Relaxed structures: Cd2Sn2ZnSe5

Hydrostatic pressure was applied to Cd2Sn2ZnSe5. The atoms and the lattice relaxed at each pressure.

Cd2Sn2ZnSe5 (R3m), unstable to distortion according to a learned potential, relaxed in r2SCAN (VASP):
{"group": "R3m", "cell": {"a": 4.055, "c": 49.987}, "sites": [["Cd", "3a", 0, 0, 0.4041], ["Cd", "3a", 0, 0, 0.8022], ["Se", "3a", 0, 0, 0.1026], ["Se", "3a", 0, 0, 0.2983], ["Se", "3a", 0, 0, 0.5023], ["Se", "3a", 0, 0, 0.7044], ["Se", "3a", 0, 0, 0.8924], ["Sn", "3a", 0, 0, 0.0016], ["Sn", "3a", 0, 0, 0.5952], ["Zn", "3a", 0, 0, 0.1969]]}

Cd2Sn2ZnSe5 (R3m), unstable to distortion according to a learned potential, relaxed in PBEsol (VASP):
{"group": "R3m", "cell": {"a": 4.016, "c": 49.414}, "sites": [["Cd", "3a", 0, 0, 0.1977], ["Cd", "3a", 0, 0, 0.5958], ["Se", "3a", 0, 0, 0.1078], ["Se", "3a", 0, 0, 0.2955], ["Se", "3a", 0, 0, 0.4974], ["Se", "3a", 0, 0, 0.7018], ["Se", "3a", 0, 0, 0.8973], ["Sn", "3a", 0, 0, 0.405], ["Sn", "3a", 0, 0, 0.9983], ["Zn", "3a", 0, 0, 0.8033]]}

Cd2Sn2ZnSe5 (R3m), at 1.5 GPa, relaxed in r2SCAN (VASP):
{"group": "R3m", "cell": {"a": 4.025, "c": 49.628}, "sites": [["Cd", "3a", 0, 0, 0.4041], ["Cd", "3a", 0, 0, 0.8023], ["Se", "3a", 0, 0, 0.1027], ["Se", "3a", 0, 0, 0.2983], ["Se", "3a", 0, 0, 0.5024], ["Se", "3a", 0, 0, 0.7044], ["Se", "3a", 0, 0, 0.8924], ["Sn", "3a", 0, 0, 0.0016], ["Sn", "3a", 0, 0, 0.5951], ["Zn", "3a", 0, 0, 0.1969]]}

Cd2Sn2ZnSe5 (R3m), at 1.5 GPa, relaxed in PBEsol (VASP):
{"group": "R3m", "cell": {"a": 3.987, "c": 49.079}, "sites": [["Cd", "3a", 0, 0, 0.1977], ["Cd", "3a", 0, 0, 0.5958], ["Se", "3a", 0, 0, 0.1078], ["Se", "3a", 0, 0, 0.2955], ["Se", "3a", 0, 0, 0.4974], ["Se", "3a", 0, 0, 0.7018], ["Se", "3a", 0, 0, 0.8973], ["Sn", "3a", 0, 0, 0.405], ["Sn", "3a", 0, 0, 0.9983], ["Zn", "3a", 0, 0, 0.8033]]}

Cd2Sn2ZnSe5 (R3m), at 1.5 GPa, relaxed in vdW-DF2 (VASP):
{"group": "R3m", "cell": {"a": 4.203, "c": 51.615}, "sites": [["Cd", "3a", 0, 0, 0.1985], ["Cd", "3a", 0, 0, 0.5965], ["Se", "3a", 0, 0, 0.1066], ["Se", "3a", 0, 0, 0.2954], ["Se", "3a", 0, 0, 0.4975], ["Se", "3a", 0, 0, 0.7011], ["Se", "3a", 0, 0, 0.8974], ["Sn", "3a", 0, 0, 0.4048], ["Sn", "3a", 0, 0, 0.9985], ["Zn", "3a", 0, 0, 0.8038]]}

Cd2Sn2ZnSe5 (R3m), at 3 GPa, relaxed in r2SCAN (VASP):
{"group": "R3m", "cell": {"a": 3.998, "c": 49.298}, "sites": [["Cd", "3a", 0, 0, 0.1977], ["Cd", "3a", 0, 0, 0.5959], ["Se", "3a", 0, 0, 0.1076], ["Se", "3a", 0, 0, 0.2956], ["Se", "3a", 0, 0, 0.4975], ["Se", "3a", 0, 0, 0.7017], ["Se", "3a", 0, 0, 0.8972], ["Sn", "3a", 0, 0, 0.4049], ["Sn", "3a", 0, 0, 0.9984], ["Zn", "3a", 0, 0, 0.8033]]}

Cd2Sn2ZnSe5 (R3m), at 3 GPa, relaxed in PBEsol (VASP):
{"group": "R3m", "cell": {"a": 3.961, "c": 48.781}, "sites": [["Cd", "3a", 0, 0, 0.1976], ["Cd", "3a", 0, 0, 0.5958], ["Se", "3a", 0, 0, 0.1079], ["Se", "3a", 0, 0, 0.2956], ["Se", "3a", 0, 0, 0.4974], ["Se", "3a", 0, 0, 0.7018], ["Se", "3a", 0, 0, 0.8973], ["Sn", "3a", 0, 0, 0.4051], ["Sn", "3a", 0, 0, 0.9983], ["Zn", "3a", 0, 0, 0.8033]]}

Cd2Sn2ZnSe5 (R3m), at 3 GPa, relaxed in vdW-DF2 (VASP):
{"group": "R3m", "cell": {"a": 4.163, "c": 51.164}, "sites": [["Cd", "3a", 0, 0, 0.1982], ["Cd", "3a", 0, 0, 0.5962], ["Se", "3a", 0, 0, 0.107], ["Se", "3a", 0, 0, 0.2956], ["Se", "3a", 0, 0, 0.4977], ["Se", "3a", 0, 0, 0.7014], ["Se", "3a", 0, 0, 0.8975], ["Sn", "3a", 0, 0, 0.4047], ["Sn", "3a", 0, 0, 0.9983], ["Zn", "3a", 0, 0, 0.8034]]}

Cd2Sn2ZnSe5 (R3m), at 4.5 GPa, relaxed in r2SCAN (VASP):
{"group": "R3m", "cell": {"a": 3.973, "c": 49.011}, "sites": [["Cd", "3a", 0, 0, 0.1977], ["Cd", "3a", 0, 0, 0.5959], ["Se", "3a", 0, 0, 0.1077], ["Se", "3a", 0, 0, 0.2957], ["Se", "3a", 0, 0, 0.4975], ["Se", "3a", 0, 0, 0.7018], ["Se", "3a", 0, 0, 0.8972], ["Sn", "3a", 0, 0, 0.4049], ["Sn", "3a", 0, 0, 0.9984], ["Zn", "3a", 0, 0, 0.8032]]}

Cd2Sn2ZnSe5 (R3m), at 4.5 GPa, relaxed in PBEsol (VASP):
{"group": "R3m", "cell": {"a": 3.936, "c": 48.499}, "sites": [["Cd", "3a", 0, 0, 0.1976], ["Cd", "3a", 0, 0, 0.5958], ["Se", "3a", 0, 0, 0.1079], ["Se", "3a", 0, 0, 0.2956], ["Se", "3a", 0, 0, 0.4973], ["Se", "3a", 0, 0, 0.7019], ["Se", "3a", 0, 0, 0.8972], ["Sn", "3a", 0, 0, 0.4051], ["Sn", "3a", 0, 0, 0.9984], ["Zn", "3a", 0, 0, 0.8032]]}

Cd2Sn2ZnSe5 (R3m), at 4.5 GPa, relaxed in vdW-DF2 (VASP):
{"group": "R3m", "cell": {"a": 4.128, "c": 50.769}, "sites": [["Cd", "3a", 0, 0, 0.1981], ["Cd", "3a", 0, 0, 0.5961], ["Se", "3a", 0, 0, 0.1071], ["Se", "3a", 0, 0, 0.2956], ["Se", "3a", 0, 0, 0.4977], ["Se", "3a", 0, 0, 0.7014], ["Se", "3a", 0, 0, 0.8975], ["Sn", "3a", 0, 0, 0.4047], ["Sn", "3a", 0, 0, 0.9983], ["Zn", "3a", 0, 0, 0.8034]]}
